Relaxed structures: ScNi2

Shear strain was applied to ScNi2 between [110] and [001]. The strain is the decrease of the right angle between them, in hundredths of a radian. Only the atoms relaxed in the strained cells.

ScNi2 (Fd-3m), +1.8% shear strain between [110] and [001], relaxed in PBEsol (VASP):
{"group": "C2/m", "cell": {"a": 8.273, "b": 4.817, "c": 4.817, "beta": 124.58}, "sites": [["Ni", "2b", 0, 0.5, 0], ["Ni", "2d", 0, 0.5, 0.5], ["Ni", "4e", 0.25, 0.25, 0], ["Sc", "4i", 0.125, 0, 0.3734]]}

ScNi2 (Fd-3m), +3.6% shear strain between [110] and [001], relaxed in PBEsol (VASP):
{"group": "C2/m", "cell": {"a": 8.202, "b": 4.817, "c": 4.818, "beta": 123.88}, "sites": [["Ni", "2b", 0, 0.5, 0], ["Ni", "2d", 0, 0.5, 0.5], ["Ni", "4e", 0.25, 0.25, 0], ["Sc", "4i", 0.1249, 0, 0.3718]]}

ScNi2 (Fd-3m), +5.4% shear strain between [110] and [001], relaxed in PBEsol (VASP):
{"group": "C2/m", "cell": {"a": 8.132, "b": 4.817, "c": 4.819, "beta": 123.19}, "sites": [["Ni", "2b", 0, 0.5, 0], ["Ni", "2d", 0, 0.5, 0.5], ["Ni", "4e", 0.25, 0.25, 0], ["Sc", "4i", 0.1247, 0, 0.37]]}
